TiNb3Cu6Al2 (P-3m1)

This crystal was derived from TiNb3Ru6Al2 (P-3m1; itself made from NbRu2Al by substitution) by replacing Ru by Cu.

Structure relaxed by r2SCAN in the program VASP. Also run on that structure: all-electron PBE (FLEUR). Relaxed separately: PBEsol (VASP) and the machine-learned potential PET-OMat-S.

Computing times, on virtual CPUs of a shared server
Method | k-points | One run
r2SCAN (VASP) | 8×8×3 | not given
PBEsol (VASP) | 8×8×3 | not given
PBE (FLEUR) | 8×8×3 | 7.9 min on 2 CPUs
PET-OMat-S | n/a | under 1 s on 1 CPU
One run is the wall time to compute the 12-atom cell from scratch, at fixed geometry with those k-points, plus any analysis of its bands, orbitals and charges, which differs between methods.

The density of states is a broadened average over interpolated bands, and can be 20% or more from the value at the Fermi level itself.

data_TiNb3Cu6Al2
_symmetry_space_group_name_H-M 'P-3m1'
_symmetry_Int_Tables_number 164
_cell_length_a 4.296
_cell_length_b 4.296
_cell_length_c 10.64
_cell_angle_alpha 90
_cell_angle_beta 90
_cell_angle_gamma 120
loop_
_atom_site_label
_atom_site_fract_x
_atom_site_fract_y
_atom_site_fract_z
Al1 0.3333 0.6667 0.3329
Ti1 0 0 0
Nb1 0 0 0.5
Nb2 0.6667 0.3333 0.168
Cu1 0.6667 0.3333 0.4171
Cu2 0 0 0.2535
Cu3 0.3333 0.6667 0.0866

Property | Method and value
Formation energy (eV/atom) | r2SCAN gives −0.041, PBEsol gives −0.031, PET-OMat-S gives −0.034
Volume per atom (Å³) | r2SCAN gives 14.17, PBEsol gives 13.97, PET-OMat-S gives 14.48
Bulk modulus (GPa) | PET-OMat-S gives 148
Density of states within 0.4 eV of E_F (states/eV per atom) | r2SCAN gives 0.65, PBEsol gives 0.72, PBE gives 0.73

It has no band gap in r2SCAN, and the states at the Fermi level are mainly Nb d and Cu d.

At 0 K, PET-OMat-S finds a vibration that is very soft or unstable.